Relaxed structures: MnCoB4

Biaxial strain was applied to MnCoB4 in the (001) plane. Positive strain is tensile. Indices refer to the conventional cell of the ordered crystal (Pmm2). The atoms and the rest of the lattice relaxed, so that the only stress is the imposed one.

MnCoB4 (Pmm2), -1.2% biaxial strain in the (001) plane, relaxed in PBEsol (VASP):
{"group": "Pmm2", "cell": {"a": 2.775, "b": 4.285, "c": 3.757}, "sites": [["B", "2g", 0, 0.2059, 0.3606], ["B", "2h", 0.5, 0.2927, 0.642], ["Co", "1d", 0.5, 0.5, 0.1437], ["Mn", "1a", 0, 0, 0.851]]}

MnCoB4 (Pmm2), +1.2% biaxial strain in the (001) plane, relaxed in PBEsol (VASP):
{"group": "Pmm2", "cell": {"a": 2.843, "b": 4.389, "c": 3.729}, "sites": [["B", "2g", 0, 0.206, 0.3613], ["B", "2h", 0.5, 0.2923, 0.6413], ["Co", "1d", 0.5, 0.5, 0.1457], ["Mn", "1a", 0, 0, 0.8493]]}

MnCoB4 (Pmm2), +2.4% biaxial strain in the (001) plane, relaxed in PBEsol (VASP):
{"group": "Pmm2", "cell": {"a": 2.877, "b": 4.441, "c": 3.716}, "sites": [["B", "2g", 0, 0.2062, 0.3617], ["B", "2h", 0.5, 0.292, 0.6408], ["Co", "1d", 0.5, 0.5, 0.1466], ["Mn", "1a", 0, 0, 0.8485]]}

MnCoB4 (Pmm2), +2.4% biaxial strain in the (001) plane, other dimensions held, relaxed in PBEsol (VASP):
{"group": "Pmm2", "cell": {"a": 2.877, "b": 4.441, "c": 3.743}, "sites": [["B", "2g", 0, 0.2058, 0.3618], ["B", "2h", 0.5, 0.2922, 0.6407], ["Co", "1d", 0.5, 0.5, 0.1471], ["Mn", "1a", 0, 0, 0.8479]]}
